Relaxed structures: NbAlN2

Films of NbAlN2 with (11-20) faces were cut to different thicknesses. Each has the bulk's composition, and bare surfaces. Indices refer to the conventional cell of the ordered crystal (P-3m1). The in-plane lattice was held at the bulk's, and all atoms relaxed.

NbAlN2 (P-3m1), relaxed in LDA (VASP):
{"group": "P-3m1", "cell": {"a": 2.89, "c": 10.338}, "sites": [["Al", "2d", "1/3", "2/3", 0.3886], ["N", "1a", 0, 0, 0], ["N", "1b", 0, 0, 0.5], ["N", "2d", "1/3", "2/3", 0.7234], ["Nb", "2d", "1/3", "2/3", 0.1331]]}

The (11-20) surface of NbAlN2 (P-3m1), 4.3 Å film, relaxed in LDA (VASP):
24
Lattice="10.338 0 0 0 5.0064 0 0 0 15.8905" pbc="T T F"
N 0 2.503 6.398
N 2.785 0.487 6.53
N 7.553 4.519 6.53
Al 6.311 0.997 6.625
N 5.169 2.503 6.588
Al 4.027 4.01 6.625
Nb 9.054 0.973 6.653
Nb 1.284 4.033 6.653
N 0 0 7.945
N 5.169 0 7.945
Nb 1.391 1.543 7.945
Al 3.996 1.551 7.945
N 7.533 1.835 7.945
N 2.805 3.171 7.945
Al 6.342 3.455 7.945
Nb 8.947 3.464 7.945
Nb 9.054 0.973 9.238
Nb 1.284 4.033 9.238
Al 6.311 0.997 9.265
N 5.169 2.503 9.303
Al 4.027 4.01 9.265
N 2.785 0.487 9.36
N 7.553 4.519 9.36
N 0 2.503 9.492

The (11-20) surface of NbAlN2 (P-3m1), 5.8 Å film, relaxed in LDA (VASP):
32
Lattice="10.338 0 0 0 5.0064 0 0 0 17.3358" pbc="T T F"
N 0 2.503 6.363
N 2.75 0.485 6.536
N 7.588 4.521 6.536
N 5.169 2.503 6.58
Al 6.321 0.989 6.749
Nb 8.993 1.045 6.661
Nb 1.345 3.962 6.661
Al 4.017 4.017 6.749
N 0 0 7.711
Al 3.955 1.507 7.683
Al 6.383 3.499 7.683
N 5.169 0 7.861
N 7.518 1.872 7.929
N 2.82 3.135 7.929
Nb 1.336 1.564 7.98
Nb 9.002 3.443 7.98
N 2.82 0.632 9.407
Nb 9.002 0.939 9.356
Nb 1.336 4.067 9.356
N 7.518 4.375 9.407
N 5.169 2.503 9.474
N 0 2.503 9.625
Al 6.383 0.996 9.653
Al 3.955 4.01 9.653
Al 4.017 1.514 10.586
Al 6.321 3.492 10.586
Nb 1.345 1.459 10.675
Nb 8.993 3.548 10.675
N 5.169 0 10.756
N 7.588 2.018 10.8
N 2.75 2.988 10.8
N 0 0 10.973

The (11-20) surface of NbAlN2 (P-3m1), 7.2 Å film, relaxed in LDA (VASP):
40
Lattice="10.338 0 0 0 5.0064 0 0 0 18.7811" pbc="T T F"
N 0 2.503 6.265
N 2.806 0.576 6.599
Nb 9.075 0.991 6.628
N 5.169 2.503 6.62
Nb 1.263 4.015 6.628
N 7.532 4.43 6.599
Al 6.319 0.948 6.696
Al 4.019 4.059 6.696
Nb 1.381 1.595 7.734
Nb 8.957 3.411 7.734
N 0 0 7.91
Al 3.991 1.61 7.895
N 7.514 1.756 7.948
N 2.824 3.251 7.948
Al 6.347 3.397 7.895
N 5.169 0 7.973
N 2.763 0.776 9.391
Al 6.336 0.899 9.391
Nb 8.998 0.945 9.391
N 0 2.503 9.391
N 5.169 2.503 9.391
Nb 1.34 4.061 9.391
Al 4.002 4.108 9.391
N 7.575 4.231 9.391
N 5.169 0 10.808
N 7.514 1.756 10.833
N 2.824 3.251 10.833
N 0 0 10.871
Al 3.991 1.61 10.886
Al 6.347 3.397 10.886
Nb 1.381 1.595 11.047
Nb 8.957 3.411 11.047
Al 6.319 0.948 12.085
Al 4.019 4.059 12.085
N 2.806 0.576 12.183
Nb 9.075 0.991 12.153
N 5.169 2.503 12.161
Nb 1.263 4.015 12.153
N 7.532 4.43 12.183
N 0 2.503 12.516
